CaLa2Zn3 (P4/mmm)

The starting structure is a calculated one from the Alexandria database (agm003438246).

How was it computed?
We optimised the atoms and lattice with plane-wave r2SCAN, keeping the symmetry. For comparison we relaxed it with the hybrid HSE06.

Computing times, on virtual CPUs of a shared AMD EPYC server
Method | k-points | One run
r2SCAN | 11×11×4 | 57 s on 1 CPU
r2SCAN+SOC | 11×11×4 | 1.8 min on 2 CPUs
HSE06 | 9×9×3 | 49 s on 4 CPUs
One run is the wall time to compute the 6-atom cell from scratch, at fixed geometry with those k-points, plus any analysis of its bands, orbitals and charges, which differs between methods.

The plasma energy is the unscreened one, from the bands' slopes on the Fermi surface, which was sampled on a fine grid of its own, and not on the k-mesh. It is not the plasmon's energy, which is shifted by transitions between bands. Among metals that have been measured, Drude fits to optical data mostly come within 10% of such values for simple and noble metals. They are up to about 40% lower for transition metals and their compounds, and lower still for strongly correlated ones. The mean over directions is a root mean square. The product ρλ of resistivity and mean free path follows from the Fermi surface alone, which was sampled on a fine grid of its own, and not on the k-mesh. It assumes one mean free path λ for all electrons, and gives neither ρ nor λ by itself. The smaller it is, the less resistivity a thin film's or wire's surfaces add. As a guide to real films it is rough: among metals that have been measured, fits to resistivity against thickness match it for some, and are larger for most, at times tenfold. The mean over directions is a harmonic one. HSE06 tends to make a metal's bands too wide and its moments too large, so a GGA is often nearer to measurement.

Where are the atoms?
The crystal is tetragonal (P4/mmm). Its primitive cell in fractional coordinates:
a, b, c = 3.736, 3.736, 11.138 Å; α, β, γ = 90°, 90°, 90°
Ca 0 0 0
Zn 0.5 0.5 0.5
Zn 0.5 0.5 0.166
Zn 0.5 0.5 0.834
La 0 0 0.3341
La 0 0 0.6659

What does the calculation predict?
Formation energy (eV/atom): r2SCAN gives −0.299, HSE06 gives −0.300
Volume per atom (Å³): r2SCAN gives 25.91, HSE06 gives 26.69
Drude plasma energy (mean over directions), in eV: r2SCAN gives 3.50
Resistivity times mean free path, ρλ (mean over directions), in 10⁻¹⁶ Ω m²: r2SCAN gives 18.7

It has no band gap in r2SCAN, and the states at the Fermi level are mainly La d and Zn p. It has none in HSE06 either.

What is known of its stability?
At 0 K, PBEsol in a DFT program finds an imaginary vibration in a supercell of 192 atoms, which may only come from too few k-points.